Tetragonal LaPtNiSi2 from first principles

The starting structure is that of LaPt2Si2 (I4/mmm), with 1/2 of the Pt replaced by Ni in one ordered arrangement.

Structure relaxed by PBEsol in the program Quantum ESPRESSO. Relaxed separately: the machine-learned potential PET-OMat-S.

Computing times, on virtual CPUs of a shared server
Method | k-points | One run
PBEsol (Quantum ESPRESSO) | 10×10×10 | 2.3 min on 8 CPUs
PET-OMat-S | n/a | under 1 s on 1 CPU
One run is the wall time to compute the 5-atom cell from scratch, at fixed geometry with those k-points, plus any analysis of its bands, orbitals and charges, which differs between methods.

The density of states is a broadened average over interpolated bands, and can be 20% or more from the value at the Fermi level itself. The properties listed below are for a state with no moment on Ni.

Property | Method and value
Formation energy (eV/atom) | PBEsol gives −0.907, PET-OMat-S gives −0.878
Volume per atom (Å³) | PBEsol gives 17.04, PET-OMat-S gives 17.63
Bulk modulus (GPa) | PET-OMat-S gives 120
Density of states at E_F (states/eV per atom) | PBEsol gives 0.44

It has no band gap in PBEsol.

At 0 K, PET-OMat-S finds no imaginary vibration in a supercell of 40 atoms.

The crystal is tetragonal (I4mm). Its primitive cell in extended XYZ format, in Å:
5
Lattice="-4.1703 0 0 0 4.1703 0 2.0852 -2.0852 -4.8982" pbc="T T T"
Si 0 2.085 -2.509
Si -2.085 0 -2.509
Ni 0 0 -3.54
La -2.085 2.085 -4.876
Pt -2.085 2.085 -1.262